Computed properties of NaCuH2Se2 (C2)

This crystal was modelled from KLiH2O2 (C2; itself made from LiOH by substitution) by replacing Li by Cu, then replacing K by Na, then replacing O by Se.

PBEsol: plane-wave DFT (VASP), gave the structure
HSE03: hybrid DFT (our DFT code), at the PBEsol geometry
r2SCAN: meta-GGA DFT (our DFT code), relaxed for itself

The cell's proportions changed by 28% as it relaxed. A machine-learned potential finds that this structure, once disturbed, distorts and gains at least 9 meV per atom. The HSE03 k-mesh misses a band edge, which was reached by a step of 0.11 eV along the PBEsol bands.

{"space_group": "C2 (No. 5)", "abc_angstrom": [9.43, 6.626, 4.542], "angles": [90, 118.62, 90], "sites": [["H", "4c", 0.2197, 0.4663, 0.3593], ["Cu", "2b", 0, 0.1861, 0.5], ["Se", "4c", 0.2302, 0.6681, 0.2173], ["Na", "2b", 0, 0.7229, 0.5]]}

At 0 K, PBEsol finds almost no stiffness against one strain.

Band gap (eV): PBEsol gives 1.89, HSE03 gives 2.92, r2SCAN gives 2.35
Formation energy (eV/atom): PBEsol gives −0.214, r2SCAN gives −0.302
Volume per atom (Å³): PBEsol gives 20.76, r2SCAN gives 21.47
Mean static permittivity: PBEsol gives 7.6
Harmonic-mean electron mass (m_e): PBEsol gives 0.411, r2SCAN gives 0.509
Harmonic-mean hole mass (m_e): PBEsol gives 1.14, r2SCAN gives 1.74

In PBEsol the gap is indirect; the valence edge is mainly Se p and Cu d; the conduction edge is mainly Cu d and Se s. PBE+D4 in our DFT code has no result, as its dispersion term jumps near this geometry. PBE in the program Quantum ESPRESSO has no result, as its relaxation didn't settle in 14 steps.

Computing times, on virtual CPUs of a shared Intel Xeon (Granite Rapids) server
Method | k-points | One run
PBEsol (VASP) | 5×5×6 | not given
r2SCAN (our DFT code) | 5×5×6 | 34 s on 1 CPU
HSE03 (our DFT code) | 3×3×4 | 2.9 min on 1 CPU
One run is the wall time to compute the 6-atom cell from scratch, at fixed geometry with those k-points, plus any analysis of its bands, orbitals and charges, which differs between methods.